Relaxed structures: CoCu

One point defect at a time was put into CoCu: Cu-on-Co antisite; Cu vacancy. The perfect cell has 36 atoms. Its lattice was held, and the atoms relaxed.

A neutral Cu-on-Co antisite in CoCu (P-6m2), 36-atom cell, spin-polarized, relaxed in PBEsol (VASP):
{"group": "P-6m2", "cell": {"a": 7.362, "c": 8.35}, "sites": [["Co", "1b", 0, 0, 0.5], ["Co", "1c", "1/3", "2/3", 0], ["Co", "1d", "1/3", "2/3", 0.5], ["Co", "1e", "2/3", "1/3", 0], ["Co", "1f", "2/3", "1/3", 0.5], ["Co", "6l", 0.0002, 0.3373, 0], ["Co", "6m", 0.3331, 0, 0.5], ["Cu", "1a", 0, 0, 0], ["Cu", "6n", 0.1112, 0.5556, 0.2509], ["Cu", "6n", 0.1114, 0.2228, 0.2495], ["Cu", "6n", 0.4441, 0.222, 0.2496]]}

A neutral Cu vacancy in CoCu (P-6m2), 36-atom cell, spin-polarized, relaxed in PBEsol (VASP):
{"group": "P-6m2", "cell": {"a": 7.362, "c": 8.35}, "sites": [["Co", "6n", 0.2192, 0.1096, 0.2483], ["Co", "6n", 0.2217, 0.4434, 0.2492], ["Co", "6n", 0.5552, 0.1104, 0.2488], ["Cu", "1b", 0, 0, 0.5], ["Cu", "1c", "1/3", "2/3", 0], ["Cu", "1d", "1/3", "2/3", 0.5], ["Cu", "1e", "2/3", "1/3", 0], ["Cu", "1f", "2/3", "1/3", 0.5], ["Cu", "6l", 0, 0.3276, 0], ["Cu", "6m", 0.3333, 0.0003, 0.5]]}
